Monoclinic Ir4Co4Si3Ge from first principles

This crystal was derived from Pt4Co4Si3Ge (Pm; itself made from Co2Si by substitution) by replacing Pt by Ir.

Method
r2SCAN: meta-GGA DFT (our DFT code), gave the structure
HSE06: hybrid DFT (our DFT code), at the r2SCAN geometry
PBEsol: plane-wave DFT (our DFT code), relaxed for itself

Computing times, on virtual CPUs of a shared AMD EPYC server
Method | k-points | One run
r2SCAN (our DFT code) | 6×8×4 | 2.7 min on 2 CPUs
r2SCAN (VASP) | 6×8×4 | not given
PBEsol (our DFT code) | 6×8×4 | 2.2 min on 2 CPUs
r2SCAN (our DFT code, second run) | 6×8×4 | 1.7 min on 2 CPUs
HSE06 (our DFT code) | 6×8×4 | 3.8 min on 12 CPUs
PBEsol+DMFT (w2dynamics) | 10×8×6 | not given
One run is the wall time to compute the 12-atom cell from scratch, at fixed geometry with those k-points, plus any analysis of its bands, orbitals and charges, which differs between methods. DMFT's k-points and times are for primitive cells, which can have fewer atoms, and one run covers its bands and all the iterations of its loop.

r2SCAN tends to overstate a metal's moments. HSE06 tends to make a metal's bands too wide and its moments too large, so a GGA is often nearer to measurement. The density of states is a broadened average over interpolated bands, and can be 20% or more from the value at the Fermi level itself. The spins were started parallel, and another order may lie lower.

Properties
Formation energy (eV/atom): r2SCAN gives −0.334, PBEsol gives −0.411
Spin moment per atom (μB): r2SCAN gives 0.43, HSE06 gives 0.51, PBEsol gives 0.13
Volume per atom (Å³): r2SCAN gives 12.43, PBEsol gives 12.13
Density of states within 0.4 eV of E_F (states/eV per atom): r2SCAN gives 0.52, HSE06 gives 0.24, PBEsol gives 0.81

It has no band gap in r2SCAN, and the states at the Fermi level are mainly Co d and Ir d. It has none in HSE06 either. Dynamical mean-field theory (PBEsol+DMFT in w2dynamics; U = 7.3 eV and J = 0.88 eV on Co d) describes the paramagnet at 600 K. Such results depend on U and J. The paramagnet is a Fermi liquid. It has a mass enhancement of 1.6 and no large unscreened d moment.

Stability
At 0 K, the machine-learned potential PET-OMat-S finds no imaginary vibration in a supercell of 48 atoms.

Structure
data_Ir4Co4Si3Ge
_symmetry_space_group_name_H-M 'Pm'
_symmetry_Int_Tables_number 6
_cell_length_a 5.157
_cell_length_b 3.911
_cell_length_c 7.396
_cell_angle_alpha 90
_cell_angle_beta 90.3
_cell_angle_gamma 90
loop_
_atom_site_label
_atom_site_fract_x
_atom_site_fract_y
_atom_site_fract_z
Si1 0.2057 0 0.1084
Si2 0.801 0.5 0.894
Si3 0.2977 0.5 0.5992
Co1 0.1778 0 0.4407
Co2 0.5197 0 0.7131
Co3 0.4673 0.5 0.2922
Co4 0.0353 0 0.7775
Ge1 0.6882 0 0.4008
Ir1 0.8324 0.5 0.5724
Ir2 0.3233 0.5 0.9271
Ir3 0.6689 0 0.0597
Ir4 0.9827 0.5 0.2148